Na2ScPSe2S2 (P2/m)

Na2ScPSe2S2 was derived from Na2ScSbSe4 (P2/m) by replacing 50% of the Se by S in an ordered pattern, then replacing Sb by P.

VASP relaxed the cell in HSE06, with PBE PAW potentials (Na_pv, P, S, Sc_sv, Se), a 450 eV cutoff, Gaussian smearing of 0.02 eV, 25% exact exchange screened at 0.2 1/Å, and energies, forces and stresses corrected to twice the k-points along each axis by r2SCAN's change. A copy was also relaxed with r2SCAN (VASP) and the machine-learned potential PET-MAD-S 1.6.

Computing times, on virtual CPUs of a shared Intel Xeon server
Method | k-points | One run
HSE06 (VASP) | 3×4×3 | not given
r2SCAN (VASP) | 4×6×4 | not given
MS2 (GPAW) | 4×6×4 | 7.9 min on 2 CPUs
CAM-B3LYP (VASP) | 2×4×2 | not given
PET-MAD-S 1.6 | n/a | under 1 s on 1 CPU
One run is the wall time to compute the 8-atom cell from scratch, at fixed geometry with those k-points, plus any analysis of its bands, orbitals and charges, which differs between methods. Semilocal runs correct the energies, forces and stresses of HSE06 (VASP) for a coarse k-mesh, and a single run's time leaves them out.

A machine-learned potential finds that this structure, once disturbed, distorts and gains at least 57 meV per atom. The formation energy's elemental references include orthorhombic P and the S8 molecule. The HSE06 k-mesh is coarse, which can put its gap about 0.05 eV off.

The crystal is monoclinic (P2/m). Its primitive cell in extended XYZ format, in Å:
8
Lattice="6.5637 0 0.0248 0 3.7626 0 -2.12 0 6.74" pbc="T T T"
Na 0 0 0
Na 3.282 1.881 0.012
Sc -1.06 1.881 3.37
Se 0.11 0 4.864
Se 4.334 0 1.901
S 1.177 1.881 2.061
S 3.267 1.881 4.704
P 2.222 0 3.382

Property | Method and value
Band gap (eV) | HSE06 gives 1.31, r2SCAN gives 1.02
Formation energy (eV/atom) | HSE06 gives −1.066, r2SCAN gives −1.149, PET-MAD-S 1.6 gives −1.167
Volume per atom (Å³) | HSE06 gives 20.83, r2SCAN gives 20.92, PET-MAD-S 1.6 gives 21.10
Bulk modulus (GPa) | PET-MAD-S 1.6 gives 50

In HSE06 the gap is indirect; the valence edge is mainly Se p, S p and P s. CAM-B3LYP typically makes a semiconductor's gap 2.5 eV too wide. The hybrid CAM-B3LYP in the program VASP disagrees on the band gap, giving 3.75 eV.

At 0 K, PET-MAD-S 1.6 finds it unstable, with imaginary vibration at the zone centre (down to 249i cm⁻¹).